Relaxed structures: Cs3KAu2P2

In Cs3KAu2P2, a fraction x of the P atoms was replaced by As. Every composition used one cell of 8 atoms with 2 of these sites, and the atoms and the lattice relaxed.

Cs3KAu2P2 (Pm), relaxed in PBEsol+D3(BJ) (VASP):
{"group": "Pm", "cell": {"a": 6.277, "b": 6.138, "c": 6.496, "beta": 108.09}, "sites": [["Au", "2c", 0.529, 0.2489, 0.1883], ["Cs", "1a", 0.3437, 0, 0.6644], ["Cs", "1a", 0.9887, 0, 0.0035], ["Cs", "1b", 0.0675, 0.5, 0.3587], ["K", "1b", 0.7177, 0.5, 0.6886], ["P", "1a", 0.7681, 0, 0.4364], ["P", "1b", 0.3109, 0.5, 0.928]]}

Cs3KAu2P2 (Pm), relaxed in MS1 (VASP):
{"group": "Pm", "cell": {"a": 6.501, "b": 6.706, "c": 6.757, "beta": 109.7}, "sites": [["Au", "2c", 0.4688, 0.2501, 0.8109], ["Cs", "1a", 0.0113, 0, 0.9895], ["Cs", "1a", 0.6587, 0, 0.325], ["Cs", "1b", 0.9325, 0.5, 0.6484], ["K", "1b", 0.2855, 0.5, 0.3248], ["P", "1a", 0.2568, 0, 0.5786], ["P", "1b", 0.6629, 0.5, 0.0556]]}

Cs3KAu2P2 (Pm), relaxed in PBE0 (VASP):
{"group": "Pm", "cell": {"a": 6.481, "b": 6.643, "c": 6.714, "beta": 109.23}, "sites": [["Au", "2c", 0.4688, 0.2497, 0.8118], ["Cs", "1a", 0.0116, 0, 0.9938], ["Cs", "1a", 0.6598, 0, 0.3289], ["Cs", "1b", 0.9323, 0.5, 0.644], ["K", "1b", 0.2842, 0.5, 0.3185], ["P", "1a", 0.2518, 0, 0.5767], ["P", "1b", 0.6681, 0.5, 0.0581]]}

Cs3KAu2P2 (Pm), relaxed in optB88-vdW (CP2K):
{"group": "Pm", "cell": {"a": 6.439, "b": 6.668, "c": 6.726, "beta": 109.66}, "sites": [["Au", "2c", 0.4702, 0.2508, 0.8099], ["Cs", "1a", 0.0128, 0, 0.99], ["Cs", "1a", 0.6578, 0, 0.3275], ["Cs", "1b", 0.931, 0.5, 0.6478], ["K", "1b", 0.283, 0.5, 0.3221], ["P", "1a", 0.2473, 0, 0.5692], ["P", "1b", 0.6731, 0.5, 0.0673]]}

Cs3KAu2AsP (Pm), relaxed in PBEsol (our DFT code):
{"group": "Pm", "cell": {"a": 6.428, "b": 6.424, "c": 6.73, "beta": 108.59}, "sites": [["As", "1a", 0.7627, 0, 0.4372], ["Au", "2c", 0.5248, 0.2524, 0.1818], ["Cs", "1a", 0.3451, 0, 0.6797], ["Cs", "1a", 0.9933, 0, 0.0123], ["Cs", "1b", 0.0682, 0.5, 0.3549], ["K", "1b", 0.7135, 0.5, 0.6762], ["P", "1b", 0.3224, 0.5, 0.9324]]}

Cs3KAu2AsP (Pm), relaxed in PBEsol+D3(BJ) (VASP):
{"group": "Pm", "cell": {"a": 6.331, "b": 6.152, "c": 6.575, "beta": 107.72}, "sites": [["As", "1a", 0.7752, 0, 0.4438], ["Au", "2c", 0.5237, 0.2508, 0.1813], ["Cs", "1a", 0.3469, 0, 0.6698], ["Cs", "1a", 0.9922, 0, 0.0077], ["Cs", "1b", 0.0686, 0.5, 0.359], ["K", "1b", 0.7154, 0.5, 0.6875], ["P", "1b", 0.3089, 0.5, 0.9259]]}

Cs3KAu2AsP (Pm), relaxed in MS1 (VASP):
{"group": "Pm", "cell": {"a": 6.539, "b": 6.791, "c": 6.845, "beta": 109.93}, "sites": [["As", "1a", 0.2559, 0, 0.5756], ["Au", "2c", 0.4727, 0.2572, 0.8162], ["Cs", "1a", 0.0054, 0, 0.9831], ["Cs", "1a", 0.6557, 0, 0.3161], ["Cs", "1b", 0.9311, 0.5, 0.6494], ["K", "1b", 0.2855, 0.5, 0.3262], ["P", "1b", 0.6662, 0.5, 0.061]]}

Cs3KAu2AsP (Pm), relaxed in PBE0 (VASP):
{"group": "Pm", "cell": {"a": 6.546, "b": 6.674, "c": 6.803, "beta": 108.98}, "sites": [["As", "1a", 0.2465, 0, 0.5713], ["Au", "2c", 0.4731, 0.2553, 0.818], ["Cs", "1a", 0.0058, 0, 0.9886], ["Cs", "1a", 0.6559, 0, 0.3216], ["Cs", "1b", 0.9324, 0.5, 0.6437], ["K", "1b", 0.2868, 0.5, 0.3206], ["P", "1b", 0.6717, 0.5, 0.062]]}

Cs3KAu2AsP (Pm), relaxed in HSE06 (VASP):
{"group": "Pm", "cell": {"a": 6.549, "b": 6.69, "c": 6.794, "beta": 109.05}, "sites": [["As", "1a", 0.2467, 0, 0.5717], ["Au", "2c", 0.473, 0.2555, 0.8179], ["Cs", "1a", 0.0054, 0, 0.9885], ["Cs", "1a", 0.6557, 0, 0.3219], ["Cs", "1b", 0.9327, 0.5, 0.6437], ["K", "1b", 0.2871, 0.5, 0.3203], ["P", "1b", 0.6716, 0.5, 0.0618]]}

Cs3KAu2AsP (Pm), relaxed in optB88-vdW (CP2K):
{"group": "Pm", "cell": {"a": 6.5, "b": 6.694, "c": 6.818, "beta": 109.29}, "sites": [["As", "1a", 0.2403, 0, 0.5626], ["Au", "2c", 0.4755, 0.2567, 0.817], ["Cs", "1a", 0.0069, 0, 0.9842], ["Cs", "1a", 0.6524, 0, 0.3197], ["Cs", "1b", 0.9313, 0.5, 0.6476], ["K", "1b", 0.2855, 0.5, 0.3242], ["P", "1b", 0.6778, 0.5, 0.0715]]}

Cs3KAu2As2 (Pm), relaxed in PBEsol (our DFT code):
{"group": "Pm", "cell": {"a": 6.424, "b": 6.497, "c": 6.834, "beta": 108.76}, "sites": [["As", "1a", 0.236, 0, 0.5589], ["As", "1b", 0.6829, 0.5, 0.0749], ["Au", "2c", 0.4722, 0.2478, 0.8113], ["Cs", "1a", 0.009, 0, 0.986], ["Cs", "1a", 0.6541, 0, 0.3166], ["Cs", "1b", 0.9339, 0.5, 0.6526], ["K", "1b", 0.2851, 0.5, 0.3321]]}

Cs3KAu2As2 (Pm), relaxed in PBEsol+D3(BJ) (VASP):
{"group": "Pm", "cell": {"a": 6.331, "b": 6.21, "c": 6.667, "beta": 107.78}, "sites": [["As", "1a", 0.7771, 0, 0.4466], ["As", "1b", 0.3019, 0.5, 0.9179], ["Au", "2c", 0.5275, 0.2484, 0.1887], ["Cs", "1a", 0.3484, 0, 0.6727], ["Cs", "1a", 0.9901, 0, 0.0088], ["Cs", "1b", 0.0671, 0.5, 0.3531], ["K", "1b", 0.7152, 0.5, 0.6798]]}

Cs3KAu2As2 (Pm), relaxed in HSE06 (VASP):
{"group": "Pm", "cell": {"a": 6.553, "b": 6.752, "c": 6.905, "beta": 109.13}, "sites": [["As", "1a", 0.2449, 0, 0.5668], ["As", "1b", 0.6759, 0.5, 0.0681], ["Au", "2c", 0.4703, 0.2496, 0.8114], ["Cs", "1a", 0.0082, 0, 0.9871], ["Cs", "1a", 0.6558, 0, 0.3188], ["Cs", "1b", 0.935, 0.5, 0.6516], ["K", "1b", 0.285, 0.5, 0.3285]]}

Cs3KAu2As2 (Pm), relaxed in optB88-vdW (CP2K):
{"group": "Pm", "cell": {"a": 6.509, "b": 6.751, "c": 6.928, "beta": 109.19}, "sites": [["As", "1a", 0.2375, 0, 0.5577], ["As", "1b", 0.6832, 0.5, 0.0786], ["Au", "2c", 0.4718, 0.2507, 0.8093], ["Cs", "1a", 0.0091, 0, 0.9831], ["Cs", "1a", 0.6516, 0, 0.316], ["Cs", "1b", 0.9341, 0.5, 0.6558], ["K", "1b", 0.2861, 0.5, 0.3339]]}
